Mg3FeSi2O8 (Pmc21)

The starting structure is Materials Project mp-1222201.

VASP relaxed the atoms and the lattice in PBE+U, with PBE PAW potentials (O, Mg, Si, Fe_pv), a 520 eV cutoff, Gaussian smearing of 0.05 eV, U = 5.3 eV on Fe d and 4×5×2 k-points along the computed cell's own vectors. r2SCAN was run once at that geometry, with no U, from the same starting spins. The spins are collinear and spin–orbit coupling is left out, so no moment has an orbital part. An atom's moment is the part within a sphere round it, so the atoms' moments needn't add up to the cell's. In a test, such moments on V to Ni lay typically 0.2 to 0.4 μB from measured ordered moments. In a test, a search of spin orders like the one below ended with antiparallel spins for three in four known antiferromagnets, and with parallel ones for seven in eight ferromagnets.

Computing times, on virtual CPUs of a shared Intel Xeon server
Method | k-points | Work | Runs | Total CPU time
PBE+U (VASP) | 4×5×2 | 1 cell of 28 atoms, relaxed | 3 | 78 min
r2SCAN (VASP) | 4×5×2 | 1 cell of 28 atoms, fixed geometry | 1 | 55 min
A total includes any relaxation, mostly from another method's geometry, and further runs for band edges, spin states, other properties or references, whose cells and meshes can differ.

The PBE+U formation energy is against the pure elements, each relaxed by the same method but with no U on Fe. It includes the fitted corrections of Wang et al. (2021) that the Materials Project uses: −0.687 eV for each O and −2.256 eV for each Fe. In a test on known compounds, such values lay typically 0.05 eV per atom from measured enthalpies, and over 0.18 in one case of ten. It doesn't show whether the crystal is stable against other compounds.

The crystal is orthorhombic, Pmc21 (No. 26), with a = 6.089 Å, b = 4.804 Å, c = 10.403 Å. These and the sites are of the conventional cell, and the computed one has 28 atoms.

Element | Site | Position | Spin moment in PBE+U (μB) | Spin moment in r2SCAN (μB)
O | 4c | 0.2803, 0.5294, 0.3385 | 0.02 | 0.03
O | 4c | 0.2130, 0.0268, 0.1624 | 0.02 | 0.04
O | 2b | 1/2, 0.0117, 0.4134 | 0.02 | 0.03
O | 2a | 0, 0.5179, 0.0912 | 0.00 | 0.00
O | 2b | 1/2, 0.4809, 0.0505 | 0.02 | 0.03
O | 2a | 0, 0.0281, 0.9469 | 0.00 | 0.00
Mg | 2a | 0, 0.7427, 0.2773 | 0.00 | 0.00
Mg | 4c | 0.2502, 0.2484, 0.4997 | 0.00 | 0.00
Si | 2b | 1/2, 0.6722, 0.4059 | 0.00 | 0.00
Si | 2a | 0, 0.1783, 0.0921 | 0.00 | 0.00
Fe | 2b | 1/2, 0.2336, 0.2215 | 3.76 | 3.66

Net spin moment of the 28-atom cell: PBE+U gives 8.00 μB, r2SCAN gives 8.00 μB
Formation energy: PBE+U gives −3.001 eV/atom
Volume: PBE+U gives 10.87 Å³ per atom

In PBE+U the state given has parallel spins, and a gap at the computed k-points. Its spins started with sizes of 5 μB on Fe. The crystal was first relaxed from a start with parallel spins, and one other pattern of signs was then tried at that geometry. The first state is the one given. The other had antiparallel spins that cancel, and lay within 1 meV per atom of Fe of it, above or below. So small a difference leaves the true order open. The relaxation kept the symmetry of the atoms and their starting spins. Any distortions of under 0.02 Å were then averaged out.